Relaxed structures: LiPtF6

In LiPtF6, every Pt atom was replaced by As, Ru, Ta or Bi. Each began in the structure of LiPtF6, and the atoms and the lattice relaxed within its symmetry.

LiPtF6 (R-3), relaxed in LDA (GPAW):
{"group": "R-3", "cell": {"a": 4.781, "c": 13.188}, "sites": [["F", "18f", 0.0062, 0.6844, 0.0817], ["Li", "3b", 0, 0, 0.5], ["Pt", "3a", 0, 0, 0]]}

LiPtF6 (R-3), relaxed in r2SCAN (GPAW):
{"group": "R-3", "cell": {"a": 4.862, "c": 13.479}, "sites": [["F", "18f", 0.0084, 0.3216, 0.0812], ["Li", "3b", 0, 0, 0.5], ["Pt", "3a", 0, 0, 0]]}

LiAsF6 (R-3), relaxed in PBE (VASP):
{"group": "R-3", "cell": {"a": 5.166, "c": 13.288}, "sites": [["As", "3a", 0, 0, 0], ["F", "18f", 0.0289, 0.4194, 0.7436], ["Li", "3b", 0, 0, 0.5]]}

LiRuF6 (R-3), spin-polarized, relaxed in PBE (VASP):
{"group": "R-3", "cell": {"a": 5.297, "c": 13.651}, "sites": [["F", "18f", 0.0158, 0.603, 0.7465], ["Li", "3b", 0, 0, 0.5], ["Ru", "3a", 0, 0, 0]]}

LiTaF6 (R-3), relaxed in PBE (VASP):
{"group": "R-3", "cell": {"a": 5.618, "c": 13.766}, "sites": [["F", "18f", 0.0105, 0.4979, 0.7474], ["Li", "3b", 0, 0, 0.5], ["Ta", "3a", 0, 0, 0]]}

LiBiF6 (R-3), relaxed in r2SCAN (GPAW):
{"group": "R-3", "cell": {"a": 4.993, "c": 14.011}, "sites": [["Bi", "3a", 0, 0, 0], ["F", "18f", 0.0003, 0.6514, 0.2505], ["Li", "3b", 0, 0, 0.5]]}

LiTaF6 (R-3), held on the lattice of LiPtF6, relaxed in PBE (VASP):
{"group": "R-3", "cell": {"a": 5.176, "c": 13.68}, "sites": [["F", "18f", 0.0081, 0.3917, 0.7478], ["Li", "3b", 0, 0, 0.5], ["Ta", "3a", 0, 0, 0]]}
